Relaxed structures: HfSn3S6Se2

One point defect at a time was put into HfSn3S6Se2: S vacancy (next to 3 Sn); S-on-Se antisite; F interstitial. The perfect cell has 24 atoms. Its lattice was held, and the atoms relaxed.

A neutral S vacancy (next to 3 Sn) in HfSn3S6Se2 (C2/m), 24-atom cell, relaxed in r2SCAN:
23
Lattice="6.498 -3.7558 0.0204 6.498 3.7558 0.0204 -2.127 3.7558 12.0358" pbc="T T T"
Sn 9.095 2.049 0.383
S 5.167 -1.787 1.539
S 5.65 1.696 1.46
Se 8.438 -0.652 1.557
Sn 4.706 0.011 3.152
Se 6.66 3.789 4.394
S 3.478 1.771 4.495
S 6.678 0.01 4.632
S 9.886 2.037 4.556
Sn -0.978 1.868 5.992
Sn 5.59 1.914 6.037
Hf 2.271 0.048 6.085
S 4.479 3.764 7.395
S 1.119 1.821 7.503
S 7.675 2.04 7.547
Se 4.483 0.012 7.61
Sn 6.435 3.813 9.091
S 5.306 1.886 10.279
S 5.108 5.382 10.53
Se 1.827 3.85 10.589
S 8.441 4.156 10.687
Hf 4.216 3.344 11.807
Sn 8.061 2.163 12.051

A neutral S vacancy (next to 3 Sn) in HfSn3S6Se2 (C2/m), 24-atom cell, relaxed in PBEsol:
23
Lattice="6.4173 -3.7276 0.0263 6.4173 3.7276 0.0263 -2.0894 3.7276 11.9261" pbc="T T T"
Sn 9.195 1.856 0.325
S 5.466 1.621 1.361
S 5.17 -1.859 1.557
Se 8.322 -0.543 1.635
Sn 4.616 0.045 3.13
Se 6.552 3.784 4.355
S 3.418 1.865 4.484
S 9.66 2.094 4.506
S 6.612 0.019 4.582
Sn 5.37 -1.859 5.948
Hf 2.228 0.23 6.015
Sn 5.546 1.903 6.032
S 1.085 1.925 7.445
S 4.365 3.737 7.391
S 7.655 2.089 7.482
Se 4.384 0.036 7.594
Sn 6.397 3.842 8.971
S 5.44 1.827 10.281
Se 1.915 3.645 10.399
S 5.064 5.334 10.548
S 8.444 4.033 10.575
Hf 4.183 3.281 11.748
Sn 7.727 2.014 11.81

A neutral S-on-Se antisite in HfSn3S6Se2 (C2/m), 24-atom cell, relaxed in r2SCAN:
24
Lattice="6.498 -3.7558 0.0204 6.498 3.7558 0.0204 -2.127 3.7558 12.0358" pbc="T T T"
Sn 3.263 -1.88 0.013
Sn 3.263 1.88 0.013
S 5.415 -1.795 1.48
S 2.289 0 1.492
S 5.415 1.795 1.48
Se 8.688 0 1.638
Sn 4.369 0 3.013
S 6.412 0 4.572
S 3.307 1.798 4.551
S 9.805 1.958 4.572
S 6.458 3.756 4.583
Hf 8.594 3.756 5.923
Sn 5.42 1.865 6.074
Sn 11.918 1.891 6.095
S 1.081 1.789 7.47
S 7.579 1.967 7.491
S 4.451 3.756 7.524
Se 4.29 0 7.626
Sn 6.545 3.756 9.045
Se 2.201 3.756 10.441
S 5.492 1.966 10.59
S 8.611 3.756 10.589
S 5.492 5.546 10.59
Hf 4.384 3.756 12.047

A neutral S-on-Se antisite in HfSn3S6Se2 (C2/m), 24-atom cell, relaxed in PBEsol:
24
Lattice="6.4173 -3.7276 0.0263 6.4173 3.7276 0.0263 -2.0894 3.7276 11.9261" pbc="T T T"
Sn 3.227 -1.867 0.02
Sn 3.227 1.867 0.02
S 5.38 -1.801 1.475
S 2.241 0 1.493
S 5.38 1.801 1.475
Se 8.573 0 1.667
Sn 4.329 0 2.989
S 6.364 0 4.538
S 3.252 1.806 4.506
S 9.669 1.922 4.533
S 6.358 3.728 4.52
Hf 8.47 3.728 5.833
Sn 5.352 1.842 6.045
Sn 11.77 1.885 6.071
S 1.104 1.789 7.404
S 7.521 1.939 7.43
S 4.372 3.728 7.482
Se 4.203 0 7.594
Sn 6.481 3.728 8.97
Se 2.193 3.728 10.316
S 5.418 1.931 10.493
S 8.55 3.728 10.496
S 5.418 5.524 10.493
Hf 4.345 3.728 11.933

A neutral F interstitial in HfSn3S6Se2 (C2/m), 24-atom cell, relaxed in r2SCAN:
25
Lattice="6.498 -3.7558 0.0204 6.498 3.7558 0.0204 -2.127 3.7558 12.0358" pbc="T T T"
Hf 6.53 0.423 0.31
S 2.254 -0.239 1.371
F 4.88 1.153 1.383
S 5.512 -1.698 1.502
Se 8.884 -0.132 1.576
S 6.949 2.634 1.58
Sn 4.241 -0.341 3.236
S 3.205 1.634 4.428
S 6.359 -0.026 4.535
Se 6.389 3.812 4.496
S 9.604 1.799 4.72
Sn 5.316 1.88 6.026
Hf 8.554 3.748 6.062
Sn 5.367 5.645 6.159
S 1.063 1.824 7.5
S 7.458 1.964 7.534
S 4.302 3.774 7.571
Se 4.22 0.033 7.651
Sn 6.407 3.791 8.989
S 8.647 3.653 10.428
Se 2.362 3.88 10.498
S 5.607 5.587 10.582
S 5.189 2.178 10.651
Sn 7.349 1.889 11.76
Sn 1.384 1.769 11.893

A neutral F interstitial in HfSn3S6Se2 (C2/m), 24-atom cell, relaxed in PBEsol:
25
Lattice="6.4173 -3.7276 0.0263 6.4173 3.7276 0.0263 -2.0894 3.7276 11.9261" pbc="T T T"
Hf 6.451 0.419 0.317
S 2.248 -0.23 1.369
F 4.813 1.159 1.361
S 5.498 -1.707 1.482
Se 8.779 -0.12 1.59
S 6.874 2.607 1.604
Sn 4.194 -0.378 3.225
S 3.146 1.625 4.372
Se 6.296 3.802 4.426
S 6.316 -0.024 4.503
S 9.45 1.749 4.705
Sn 5.238 1.873 5.975
Hf 8.435 3.724 5.998
Sn 11.722 1.89 6.161
S 1.086 1.831 7.445
S 7.382 1.931 7.469
S 4.209 3.75 7.523
Se 4.142 0.047 7.623
Sn 6.332 3.762 8.913
S 8.584 3.612 10.308
Se 2.378 3.845 10.363
S 5.534 5.572 10.498
S 5.093 2.163 10.568
Sn 7.274 1.875 11.652
Sn 1.401 1.751 11.774
